Relaxed structures: CdHgSe2

Biaxial strain was applied to CdHgSe2 in the (001) plane. Positive strain is tensile. The atoms and the rest of the lattice relaxed, so that the only stress is the imposed one.

CdHgSe2 (P-4m2), -1.5% biaxial strain in the (001) plane, relaxed in PBE (VASP):
{"group": "P-4m2", "cell": {"a": 4.349, "c": 6.354}, "sites": [["Cd", "1c", 0.5, 0.5, 0.5], ["Hg", "1a", 0, 0, 0], ["Se", "2g", 0, 0.5, 0.2532]]}

CdHgSe2 (P-4m2), -3% biaxial strain in the (001) plane, relaxed in PBE (VASP):
{"group": "P-4m2", "cell": {"a": 4.283, "c": 6.483}, "sites": [["Cd", "1c", 0.5, 0.5, 0.5], ["Hg", "1a", 0, 0, 0], ["Se", "2g", 0, 0.5, 0.2531]]}

CdHgSe2 (P-4m2), -4.5% biaxial strain in the (001) plane, relaxed in PBE (VASP):
{"group": "P-4m2", "cell": {"a": 4.216, "c": 6.609}, "sites": [["Cd", "1c", 0.5, 0.5, 0.5], ["Hg", "1a", 0, 0, 0], ["Se", "2g", 0, 0.5, 0.253]]}

CdHgSe2 (P-4m2), -4.5% biaxial strain in the (001) plane, other dimensions held, relaxed in PBE (VASP):
{"group": "P-4m2", "cell": {"a": 4.216, "c": 6.223}, "sites": [["Cd", "1c", 0.5, 0.5, 0.5], ["Hg", "1a", 0, 0, 0], ["Se", "2g", 0, 0.5, 0.2533]]}
